Relaxed structures: Pb7S6Se

The amount of Br in Pb7S6Se was varied, by putting it in place of one S atom (site 2 of 3) in cells of 42 and 14 atoms. In each cell the atoms and the lattice relaxed.

Pb7S6Se (R-3m), relaxed in PBEsol (VASP):
{"group": "R-3m", "cell": {"a": 4.194, "c": 71.881}, "sites": [["Pb", "3b", 0, 0, 0.5], ["Pb", "6c", 0, 0, 0.0724], ["Pb", "6c", 0, 0, 0.2138], ["Pb", "6c", 0, 0, 0.3587], ["S", "6c", 0, 0, 0.1431], ["S", "6c", 0, 0, 0.2845], ["S", "6c", 0, 0, 0.4293], ["Se", "3a", 0, 0, 0]]}

Pb7S6Se (R-3m), relaxed in LDA (CP2K):
{"group": "R-3m", "cell": {"a": 4.128, "c": 70.694}, "sites": [["Pb", "3b", 0, 0, 0.5], ["Pb", "6c", 0, 0, 0.0724], ["Pb", "6c", 0, 0, 0.2138], ["Pb", "6c", 0, 0, 0.3587], ["S", "6c", 0, 0, 0.1431], ["S", "6c", 0, 0, 0.2845], ["S", "6c", 0, 0, 0.4293], ["Se", "3a", 0, 0, 0]]}

Br substituting for S (site 2 of 3) in Pb7S6Se (R-3m), 5.56% Br, relaxed in r2SCAN (VASP):
42
Lattice="-6.4243 -3.7091 -0.024 6.4006 -3.6681 0.012 2.2101 1.276 24.3301" pbc="T T T"
Se -2.148 -3.701 0.01
Se 2.131 -3.679 0.021
Se 6.397 -3.664 0.034
Pb -0.008 -4.913 1.889
Pb -2.134 -1.232 1.889
Pb 2.141 -1.218 1.901
S -4.27 -2.467 3.557
S 0.004 -2.451 3.569
S 4.278 -2.439 3.578
Pb -2.133 -3.684 5.275
Pb 2.145 -3.671 5.286
Pb 0.018 0.009 5.287
S 0.005 -4.906 6.99
S -2.12 -1.225 6.985
S 2.154 -1.21 6.997
Pb 2.141 -6.126 8.674
Pb 0.017 -2.446 8.674
Pb 4.294 -2.43 8.688
S -2.112 -3.684 10.407
S 2.147 -3.669 10.421
S 6.429 -3.642 10.431
Pb 0.017 -4.899 12.074
Pb -2.109 -1.219 12.062
Pb 2.165 -1.204 12.074
S 2.15 -6.115 13.845
S 0.03 -2.444 13.845
S 4.308 -2.422 13.856
Pb -2.261 -3.587 15.472
Pb 2.318 -3.571 15.488
Pb 0.038 -0.151 15.484
Br 0.032 -4.891 17.307
S -2.093 -1.21 17.304
S 2.18 -1.194 17.316
Pb -4.083 -2.525 19.143
Pb 4.173 -2.5 19.162
Pb 0.047 -2.259 19.155
S -2.082 -3.666 20.767
S 2.177 -3.652 20.78
S 6.46 -3.624 20.791
Pb 0.048 -4.881 22.55
Pb -2.077 -1.201 22.563
Pb 2.197 -1.185 22.575

Br substituting for S (site 2 of 3) in Pb7S6Se (R-3m), 5.56% Br, relaxed in PBEsol (VASP):
42
Lattice="-6.3409 -3.6609 -0.0233 6.3198 -3.6244 0.0116 2.1803 1.2588 24.0374" pbc="T T T"
Se -2.118 -3.65 0.016
Se 2.101 -3.635 0.026
Se 6.32 -3.621 0.039
Pb -0.008 -4.854 1.866
Pb -2.108 -1.217 1.867
Pb 2.113 -1.205 1.879
S -4.215 -2.435 3.518
S 0.004 -2.421 3.53
S 4.223 -2.411 3.54
Pb -2.105 -3.639 5.211
Pb 2.116 -3.627 5.223
Pb 0.016 0.008 5.223
S 0.007 -4.845 6.904
S -2.093 -1.211 6.902
S 2.125 -1.195 6.914
Pb -4.204 -2.427 8.559
Pb 0.016 -2.415 8.57
Pb 4.238 -2.402 8.584
S -2.09 -3.636 10.279
S 2.127 -3.621 10.293
S 6.346 -3.604 10.302
Pb 0.018 -4.839 11.926
Pb -2.082 -1.202 11.92
Pb 2.138 -1.19 11.932
S 2.112 -6.032 13.676
S 0.031 -2.428 13.676
S 4.267 -2.385 13.682
Pb -2.221 -3.544 15.288
Pb 2.282 -3.531 15.298
Pb 0.041 -0.139 15.299
Br 0.033 -4.83 17.099
S -2.064 -1.196 17.099
S 2.152 -1.178 17.111
Pb -4.037 -2.491 18.907
Pb 4.125 -2.467 18.93
Pb 0.044 -2.239 18.919
S -2.043 -3.627 20.522
S 2.14 -3.614 20.54
S 6.377 -3.569 20.546
Pb 0.048 -4.821 22.276
Pb -2.052 -1.185 22.28
Pb 2.168 -1.172 22.292

Br substituting for S (site 2 of 3) in Pb7S6Se (R-3m), 5.56% Br, relaxed in LDA (CP2K):
42
Lattice="-6.2093 -3.5849 -0.0369 6.1806 -3.5353 0.0185 2.174 1.2551 23.9643" pbc="T T T"
Se -2.079 -3.57 0.003
Se 2.052 -3.551 0.02
Se 6.18 -3.534 0.04
Pb -0.007 -4.74 1.854
Pb -2.059 -1.188 1.853
Pb 2.072 -1.172 1.872
S -4.124 -2.382 3.492
S 0.005 -2.364 3.511
S 4.136 -2.348 3.53
Pb -2.051 -3.555 5.188
Pb 2.078 -3.536 5.207
Pb 6.207 -3.518 5.225
S 0.011 -4.729 6.875
S -2.04 -1.178 6.876
S 2.09 -1.161 6.894
Pb -4.1 -2.368 8.527
Pb 0.029 -2.351 8.545
Pb 4.159 -2.335 8.563
S -2.033 -3.545 10.241
S 2.092 -3.528 10.261
S 6.224 -3.507 10.278
Pb 0.032 -4.717 11.884
Pb -2.019 -1.168 11.885
Pb 2.109 -1.148 11.903
S 2.082 -5.883 13.628
S 0.048 -2.359 13.628
S 4.193 -2.315 13.642
Pb -2.152 -3.455 15.234
Pb 2.253 -3.435 15.256
Pb 0.062 -0.12 15.252
Br 0.053 -4.705 17.036
S -1.996 -1.156 17.035
S 2.131 -1.134 17.053
Pb -3.926 -2.418 18.839
Pb 4.068 -2.387 18.873
Pb 0.073 -2.174 18.857
S -1.973 -3.528 20.445
S 2.123 -3.51 20.468
S 6.269 -3.463 20.482
Pb 0.078 -4.691 22.21
Pb -1.971 -1.14 22.207
Pb 2.157 -1.12 22.225

Br substituting for S (site 2 of 3) in Pb7S6Se (R-3m), 16.7% Br, relaxed in r2SCAN (VASP):
14
Lattice="2.087 3.6148 0 -2.087 3.6148 0 0 -2.4098 26.1696" pbc="T T T"
Se 0 0 0.168
Pb 0 2.41 2.129
S 0 4.82 3.989
Pb 0 0 5.657
S 0 2.41 7.596
Pb 0 4.82 9.193
S 0 0 11.182
Pb 0 2.41 12.739
S 0 4.82 14.782
Pb 0 0 16.309
Br 0 2.41 18.532
Pb 0 4.82 20.895
S 0 0 22.417
Pb 0 2.41 24.513

Br substituting for S (site 2 of 3) in Pb7S6Se (R-3m), 16.7% Br, relaxed in PBEsol (VASP):
14
Lattice="2.0773 3.5979 0 -2.0773 3.5979 0 0 -2.3986 25.3226" pbc="T T T"
Se 0 0 0.153
Pb 0 2.399 2.08
S 0 4.797 3.779
Pb 0 0 5.496
S 0 2.399 7.258
Pb 0 4.797 8.918
S 0 0 10.745
Pb 0 2.399 12.35
S 0 4.797 14.265
Pb 0 0 15.807
Br 0 2.399 18.007
Pb 0 4.797 20.247
S 0 0 21.782
Pb 0 2.399 23.709

Br substituting for S (site 2 of 3) in Pb7S6Se (R-3m), 16.7% Br, relaxed in LDA (CP2K):
14
Lattice="2.0406 3.5344 0 -2.0406 3.5344 0 0 -2.3563 25.064" pbc="T T T"
Se 0 0 0.143
Pb 0 2.356 2.059
S 0 4.713 3.744
Pb 0 0 5.44
S 0 2.356 7.196
Pb 0 4.713 8.826
S 0 0 10.648
Pb 0 2.356 12.222
S 0 4.713 14.123
Pb 0 0 15.646
Br 0 2.356 17.814
Pb 0 4.713 20.034
S 0 0 21.55
Pb 0 2.356 23.472
